Relaxed structures: Ni3N

In Ni3N, every N atom was replaced by C, O or P. Each began in the structure of Ni3N, and the atoms and the lattice relaxed within its symmetry.

Ni3C (P6322), relaxed in PBE (VASP):
{"group": "P6_322", "cell": {"a": 4.584, "c": 4.336}, "sites": [["C", "2c", "1/3", "2/3", 0.25], ["Ni", "6g", 0, 0.3252, 0]]}

Ni3O (P6322), spin-polarized, unstable to distortion according to a learned potential, relaxed in PBE (VASP) (doubtful):
{"group": "P6_322", "cell": {"a": 4.822, "c": 4.218}, "sites": [["Ni", "6g", 0, 0.299, 0], ["O", "2c", "1/3", "2/3", 0.25]]}

Ni3P (P6322), unstable to distortion according to a learned potential, relaxed in PBE (VASP):
{"group": "P6_322", "cell": {"a": 5.261, "c": 4.156}, "sites": [["Ni", "6g", 0, 0.2842, 0], ["P", "2c", "1/3", "2/3", 0.25]]}

Ni3C (P6322), held on the lattice of Ni3N, relaxed in PBEsol (our DFT code):
{"group": "P6_322", "cell": {"a": 4.546, "c": 4.24}, "sites": [["C", "2c", "1/3", "2/3", 0.25], ["Ni", "6g", 0, 0.3239, 0]]}

Ni3C (P6322), held on the lattice of Ni3N, relaxed in PBE (VASP):
{"group": "P6_322", "cell": {"a": 4.618, "c": 4.304}, "sites": [["C", "2c", "1/3", "2/3", 0.25], ["Ni", "6g", 0, 0.3256, 0]]}

Ni3C (P6322), held on the lattice of Ni3N, relaxed in r2SCAN (our DFT code):
{"group": "P6_322", "cell": {"a": 4.572, "c": 4.242}, "sites": [["C", "2c", "1/3", "2/3", 0.25], ["Ni", "6g", 0, 0.324, 0]]}
